Relaxed structures: Cd2HgS2Se

In Cd2HgS2Se, one Se atom in 5 was replaced by P, Cl or As. All runs used one cell of 30 atoms, in which the atoms and the lattice relaxed.

Cd2HgS2Se (Imm2), relaxed in r2SCAN:
{"group": "Imm2", "cell": {"a": 4.231, "b": 4.233, "c": 17.896}, "sites": [["Cd", "2a", 0, 0, 0.0004], ["Cd", "2a", 0, 0, 0.6606], ["Hg", "2a", 0, 0, 0.3389], ["S", "2b", 0, 0.5, 0.0804], ["S", "2b", 0, 0.5, 0.4209], ["Se", "2b", 0, 0.5, 0.7488]]}

P substituting for Se in Cd2HgS2Se (Imm2), 1 in 5, spin-polarized, relaxed in r2SCAN:
30
Lattice="-4.163 -8.3275 0 8.4521 -4.2269 0 -2.1445 6.2772 9.0202" pbc="T T T"
Cd 0.047 -8.376 0.046
Cd 4.253 -8.405 0.012
Cd 4.242 -4.179 0.046
Cd 0.036 -4.149 0.012
S -2.084 -8.342 1.44
S 6.373 -4.213 1.44
S 2.166 -8.374 1.471
S -2.082 -4.164 1.451
S 2.123 -4.181 1.471
Cd -2.044 -6.252 2.904
Cd 2.145 -6.277 2.925
Cd 6.302 -2.151 2.947
Cd -2.119 -2.075 2.904
Cd 2.15 -2.076 2.947
P 4.226 -2.113 4.376
Se 0.037 -6.323 4.526
Se 4.252 -6.231 4.526
Se -0.003 -2.107 4.498
Se 0.003 2.107 4.498
Hg 4.384 -3.935 6.006
Hg 4.068 -0.292 6.006
Hg 0 0 6.132
Hg 0.071 -4.2 6.154
Hg -4.234 -4.127 6.154
S 2.205 -4.18 7.543
S -2.205 4.18 7.543
S -2.082 -4.164 7.578
S -2.101 -0.001 7.62
S 2.101 0.001 7.62
Cd 2.145 -6.277 8.977

P substituting for Se in Cd2HgS2Se (Imm2), 1 in 5, spin-polarized, relaxed in PBEsol:
30
Lattice="-4.1634 -8.3082 0 8.3479 -4.1647 0 -2.0923 6.2364 8.9148" pbc="T T T"
Cd 0.002 -8.312 0.028
Cd 4.178 -8.319 0.002
Cd 0.006 -4.154 0.002
Cd 4.182 -4.161 0.028
S -2.092 -8.316 1.442
S 2.103 -8.315 1.439
S -2.082 -4.154 1.441
S 2.082 -4.157 1.439
S 6.276 -4.157 1.442
Cd -2.059 -6.232 2.874
Cd 2.092 -6.236 2.878
Cd -2.105 -2.076 2.874
Cd 2.14 -2.082 2.908
Cd 6.208 -2.083 2.908
P 4.174 -2.082 4.347
Se -0.001 -2.077 4.446
Se 0.001 2.077 4.446
Se 0.01 -6.262 4.474
Se 4.174 -6.21 4.474
Hg 4.2 -3.933 5.923
Hg 4.148 -0.231 5.923
Hg -4.192 -4.15 6.071
Hg 0.029 -4.158 6.071
Hg 0 0 6.091
S -2.082 -4.154 7.503
S 2.132 -4.159 7.484
S -2.114 -0.007 7.497
S 2.114 0.007 7.497
S -2.132 4.159 7.484
Cd 2.092 -6.236 8.911

Cl substituting for Se in Cd2HgS2Se (Imm2), 1 in 5, relaxed in r2SCAN:
30
Lattice="-4.2494 -8.447 0 8.5173 -4.2327 0 -2.1339 6.3399 9.041" pbc="T T T"
Cd 4.268 -8.458 0.044
Cd 0 -4.221 0.044
Cd 0 0 0.034
S -2.098 -8.439 1.43
S 6.366 -4.241 1.43
S 2.126 -8.444 1.459
S -2.125 -4.224 1.463
S 2.142 -4.236 1.459
Cd 2.112 -2.105 2.829
Cd 6.405 -2.128 2.829
Cd -2.178 -6.344 2.901
Cd 2.134 -6.34 2.917
Cd -2.071 -2.103 2.901
Cl 4.259 -2.116 4.346
Se -0.021 -6.407 4.457
Se 4.289 -6.273 4.457
Se 0.061 -2.139 4.472
Se -0.061 2.139 4.472
Hg -0.044 -4.276 6.081
Hg -4.206 -4.171 6.081
Hg 0 0 6.053
Hg 4.246 -4.505 6.403
Hg 4.271 0.273 6.403
S -2.125 -4.224 7.603
S 2.071 -4.221 7.623
S -2.081 0.03 7.61
S 2.081 -0.03 7.61
S -2.071 4.221 7.623
Cd -2.099 -2.105 9.031
Cd 2.099 2.105 9.031

Cl substituting for Se in Cd2HgS2Se (Imm2), 1 in 5, relaxed in PBEsol:
30
Lattice="-4.2076 -8.371 0 8.4344 -4.1951 0 -2.1134 6.2831 8.9601" pbc="T T T"
Cd 4.225 -8.383 0.045
Cd 0.001 -4.183 0.045
Cd 0 0 0.032
S -2.079 -8.365 1.419
S 2.101 -8.369 1.443
S 2.125 -4.197 1.443
S 6.305 -4.201 1.419
S -2.104 -4.186 1.45
Cd 2.094 -2.087 2.808
Cd 6.341 -2.108 2.808
Cd -2.161 -6.287 2.873
Cd 2.113 -6.283 2.884
Cd -2.047 -2.084 2.873
Cl 4.217 -2.098 4.333
Se -0.021 -6.341 4.416
Se 4.248 -6.225 4.416
Se 0.059 -2.12 4.441
Se -0.059 2.12 4.441
Hg -0.034 -4.238 6.037
Hg -4.174 -4.133 6.037
Hg 0 0 6.009
Hg 4.207 -4.448 6.32
Hg 4.227 0.253 6.32
S -2.104 -4.186 7.531
S -2.063 0.031 7.539
S 2.063 -0.031 7.539
S 2.056 -4.182 7.552
S -2.056 4.182 7.552
Cd -2.085 -2.085 8.947
Cd 2.085 2.085 8.947

As substituting for Se in Cd2HgS2Se (Imm2), 1 in 5, spin-polarized, relaxed in r2SCAN:
30
Lattice="-4.1827 -8.311 0 8.5005 -4.2232 0 -2.1589 6.2671 9.0543" pbc="T T T"
Cd 4.278 -8.391 0.022
Cd 0.04 -4.144 0.022
Cd 0.067 -8.375 0.053
Cd 4.251 -4.16 0.053
S -2.093 -8.31 1.415
S -2.091 -4.156 1.447
S 6.411 -4.224 1.415
S 2.189 -8.362 1.477
S 2.129 -4.173 1.477
Cd 2.159 -6.267 2.935
Cd -2.034 -6.241 2.909
Cd 6.42 -2.172 2.929
Cd -2.149 -2.07 2.909
Cd 2.081 -2.051 2.929
As 4.25 -2.112 4.365
Se 0.049 -6.345 4.533
Se 4.269 -6.189 4.533
Se -0.04 -2.108 4.51
Se 0.04 2.108 4.51
Hg 4.401 -3.968 6.133
Hg 4.1 -0.255 6.133
Hg 0 0 6.139
Hg 0.056 -4.214 6.154
Hg -4.238 -4.097 6.154
S -2.091 -4.156 7.598
S 2.184 -4.169 7.572
S -2.184 4.169 7.572
S -2.082 -0.003 7.667
S 2.082 0.003 7.667
Cd 2.159 -6.267 9.002

As substituting for Se in Cd2HgS2Se (Imm2), 1 in 5, spin-polarized, relaxed in PBEsol:
30
Lattice="-4.1554 -8.2706 0 8.3976 -4.1788 0 -2.1211 6.2247 8.9705" pbc="T T T"
Cd 0.044 -8.313 0.048
Cd 4.22 -8.316 0.009
Cd 0.022 -4.134 0.009
Cd 4.198 -4.137 0.048
S -2.084 -8.266 1.417
S 6.326 -4.183 1.417
S -2.078 -4.135 1.438
S 2.149 -8.3 1.455
S 2.093 -4.149 1.455
Cd -2.028 -6.206 2.884
Cd 2.121 -6.225 2.901
Cd -2.127 -2.065 2.884
Cd 2.066 -2.051 2.893
Cd 6.331 -2.128 2.893
As 4.199 -2.089 4.339
Se 0.035 -6.273 4.496
Se 4.207 -6.177 4.496
Se -0.033 -2.08 4.472
Se 0.033 2.08 4.472
Hg 0.037 -4.166 6.097
Hg -4.192 -4.104 6.097
Hg 4.284 -3.961 6.052
Hg 4.113 -0.218 6.052
Hg 0 0 6.11
S -2.078 -4.135 7.538
S 2.14 -4.145 7.518
S -2.14 4.145 7.518
S -2.083 -0.012 7.578
S 2.083 0.012 7.578
Cd 2.121 -6.225 8.938
